Relaxed structures: MnCoS2

In MnCoS2, every Co atom was replaced by Ni or Cd. Each began in the structure of MnCoS2, and the atoms and the lattice relaxed within its symmetry.

MnCoS2 (P-4m2), relaxed in r2SCAN+rVV10 (VASP):
{"group": "P-4m2", "cell": {"a": 3.566, "c": 5.028}, "sites": [["Co", "1a", 0, 0, 0], ["Mn", "1b", 0.5, 0.5, 0], ["S", "2g", 0, 0.5, 0.2432]]}

MnCoS2 (P-4m2), relaxed in rev-vdW-DF2 (VASP):
{"group": "P-4m2", "cell": {"a": 3.584, "c": 5.0}, "sites": [["Co", "1a", 0, 0, 0], ["Mn", "1b", 0.5, 0.5, 0], ["S", "2g", 0, 0.5, 0.2467]]}

MnNiS2 (P-4m2), relaxed in r2SCAN+rVV10 (VASP):
{"group": "P-4m2", "cell": {"a": 3.562, "c": 5.051}, "sites": [["Mn", "1b", 0.5, 0.5, 0], ["Ni", "1a", 0, 0, 0], ["S", "2g", 0, 0.5, 0.2494]]}

MnNiS2 (P-4m2), relaxed in rev-vdW-DF2 (VASP):
{"group": "P-4m2", "cell": {"a": 3.575, "c": 5.035}, "sites": [["Mn", "1b", 0.5, 0.5, 0], ["Ni", "1a", 0, 0, 0], ["S", "2g", 0, 0.5, 0.2537]]}

MnCdS2 (P-4m2), spin-polarized, not the ground state, unstable to distortion according to a learned potential, relaxed in rev-vdW-DF2 (VASP):
{"group": "P-4m2", "cell": {"a": 4.454, "c": 4.173}, "sites": [["Cd", "1a", 0, 0, 0], ["Mn", "1b", 0.5, 0.5, 0], ["S", "2g", 0, 0.5, 0.2965]]}

MnCdS2 (P-4m2), held on the lattice of MnCoS2, spin-polarized, relaxed in r2SCAN+rVV10 (VASP):
{"group": "P-4m2", "cell": {"a": 3.566, "c": 5.026}, "sites": [["Cd", "1a", 0, 0, 0], ["Mn", "1b", 0.5, 0.5, 0], ["S", "2g", 0, 0.5, 0.3251]]}

MnCdS2 (P-4m2), held on the lattice of MnCoS2, spin-polarized, relaxed in rev-vdW-DF2 (VASP):
{"group": "P-4m2", "cell": {"a": 3.584, "c": 5.0}, "sites": [["Cd", "1a", 0, 0, 0], ["Mn", "1b", 0.5, 0.5, 0], ["S", "2g", 0, 0.5, 0.3288]]}
